Relaxed structures: HfZrB

The Hf and Zr atoms of HfZrB were arranged in different patterns on the sites that they share. All patterns used one cell of 12 atoms with 8 of these sites, and the atoms and the lattice relaxed.

HfZrB (P21/m), P21/m order with 64% unlike pairs, relaxed in PBEsol (VASP):
{"group": "P2_1/m", "cell": {"a": 5.466, "b": 3.153, "c": 11.379, "beta": 99.07}, "sites": [["B", "2e", 0.0835, 0.75, 0.0006], ["B", "2e", 0.4165, 0.75, 0.9994], ["Hf", "2e", 0.2012, 0.25, 0.8499], ["Hf", "2e", 0.4515, 0.25, 0.6091], ["Zr", "2e", 0.0471, 0.25, 0.3882], ["Zr", "2e", 0.3008, 0.25, 0.1529]]}

HfZrB (P21/m), P21/m order with 54% unlike pairs, relaxed in r2SCAN (VASP):
{"group": "P2_1/m", "cell": {"a": 5.52, "b": 3.181, "c": 11.467, "beta": 99.16}, "sites": [["B", "2e", 0.0838, 0.75, 0.0005], ["B", "2e", 0.4168, 0.75, 0.9992], ["Hf", "2e", 0.0445, 0.25, 0.3889], ["Hf", "2e", 0.1997, 0.25, 0.8501], ["Zr", "2e", 0.2996, 0.25, 0.1525], ["Zr", "2e", 0.4509, 0.25, 0.6099]]}

HfZrB (P21/m), P21/m order with 54% unlike pairs, relaxed in PBEsol (VASP):
{"group": "P2_1/m", "cell": {"a": 5.468, "b": 3.153, "c": 11.371, "beta": 99.15}, "sites": [["B", "2e", 0.0837, 0.75, 0.0005], ["B", "2e", 0.4167, 0.75, 0.9992], ["Hf", "2e", 0.0443, 0.25, 0.389], ["Hf", "2e", 0.1995, 0.25, 0.8493], ["Zr", "2e", 0.2998, 0.25, 0.1526], ["Zr", "2e", 0.4508, 0.25, 0.6097]]}

HfZrB (C2/m), relaxed in r2SCAN (VASP):
{"group": "C2/m", "cell": {"a": 5.533, "b": 3.189, "c": 11.463, "beta": 99.11}, "sites": [["B", "4i", 0.1665, 0, 0.9994], ["Hf", "4i", 0.2017, 0.5, 0.6077], ["Zr", "4i", 0.0499, 0.5, 0.1525]]}

HfZrB (C2/m), relaxed in PBEsol (VASP):
{"group": "C2/m", "cell": {"a": 5.485, "b": 3.163, "c": 11.354, "beta": 99.15}, "sites": [["B", "4i", 0.1665, 0, 0.9995], ["Hf", "4i", 0.2014, 0.5, 0.6078], ["Zr", "4i", 0.0502, 0.5, 0.1527]]}
